Orthorhombic FeGaF5 from first principles

The starting structure is that of MnAlF5 (Cmcm), with Mn replaced by Fe, and Al replaced by Ga.

Method
VASP relaxed the atoms and the lattice in PBE+U, with PBE PAW potentials (F, Fe_pv, Ga_d), a 520 eV cutoff, Gaussian smearing of 0.05 eV, U = 5.3 eV on Fe d and 5×3×2 k-points along the computed cell's own vectors. r2SCAN was run once at that geometry, with no U, from the same starting spins. The spins are collinear and spin–orbit coupling is left out, so no moment has an orbital part. An atom's moment is the part within a sphere round it, so the atoms' moments needn't add up to the cell's. In a test, such moments on V to Ni lay typically 0.2 to 0.4 μB from measured ordered moments. In a test, a search of spin orders like the one below ended with antiparallel spins for three in four known antiferromagnets, and with parallel ones for seven in eight ferromagnets.

Computing times, on virtual CPUs of a shared server
Method | k-points | Work | Runs | Total CPU time
PBE+U (VASP) | 5×3×2 | 1 cell of 28 atoms, relaxed | 7 | 9.8 h
r2SCAN (VASP) | 5×3×2 | 1 cell of 28 atoms, fixed geometry | 1 | 2.4 h
A total includes any relaxation, mostly from another method's geometry, and further runs for band edges, spin states, other properties or references, whose cells and meshes can differ.

The PBE+U formation energy is against the pure elements, each relaxed by the same method but with no U on Fe. It includes the fitted corrections of Wang et al. (2021) that the Materials Project uses: −0.462 eV for each F and −2.256 eV for each Fe. In a test on known compounds, such values lay typically 0.05 eV per atom from measured enthalpies, and over 0.18 in one case of ten. It doesn't show whether the crystal is stable against other compounds.

Structure
The crystal is orthorhombic (Cmcm). Its 28-atom cell in fractional coordinates:
a, b, c = 5.399, 7.533, 9.767 Å; α, β, γ = 90°, 90°, 69.58°
F 0.386 0.1535 0.75
F 0.614 0.3465 0.25
F 0.8573 0.0357 0.1084
F 0.1427 0.4643 0.8916
F 0.3227 0.1693 0.3874
F 0.6773 0.3307 0.6126
F 0.6773 0.3307 0.8874
F 0.3227 0.1693 0.1126
F 0.8573 0.0357 0.3916
F 0.1427 0.4643 0.6084
F 0.386 0.6535 0.75
F 0.614 0.8465 0.25
F 0.8573 0.5357 0.1084
F 0.1427 0.9643 0.8916
F 0.3227 0.6693 0.3874
F 0.6773 0.8307 0.6126
F 0.6773 0.8307 0.8874
F 0.3227 0.6693 0.1126
F 0.8573 0.5357 0.3916
F 0.1427 0.9643 0.6084
Fe 0 0.25 0
Fe 0 0.25 0.5
Fe 0 0.75 0
Fe 0 0.75 0.5
Ga 0.4112 0.3972 0.75
Ga 0.5888 0.1028 0.25
Ga 0.4112 0.8972 0.75
Ga 0.5888 0.6028 0.25

Spin moments in μB, in the same order of atoms:
PBE+U: 0.00 0.00 0.00 0.00 −0.02 −0.02 0.02 0.02 0.00 0.00 0.00 0.00 0.00 0.00 0.02 0.02 −0.02 −0.02 0.00 0.00 3.79 −3.79 −3.79 3.79 0.00 0.00 0.00 0.00
r2SCAN: 0.00 0.00 0.00 0.00 −0.04 −0.04 0.04 0.04 0.00 0.00 0.00 0.00 0.00 0.00 0.04 0.04 −0.04 −0.04 0.00 0.00 3.72 −3.72 −3.72 3.72 0.00 0.00 0.00 0.00

Results
Property | Method and value
Net spin moment of the 28-atom cell | PBE+U gives 0.00 μB, r2SCAN gives 0.00 μB
Formation energy | PBE+U gives −2.770 eV/atom
Volume | PBE+U gives 13.30 Å³ per atom

In PBE+U the state given has antiparallel spins that cancel, and a gap at the computed k-points. Its spins started with sizes of 5 μB on Fe. The cell was doubled to hold this order. The crystal was first relaxed from a start with parallel spins, and two other patterns of signs were then tried at that geometry. The lower lay 3 meV per atom of Fe below the first state, so it was relaxed in its turn and is the one given. The first had parallel spins, with a net moment of 16.00 μB for this cell. So small a difference leaves the true order open. The relaxation kept the symmetry of the atoms and their starting spins. Any distortions of under 0.02 Å were then averaged out.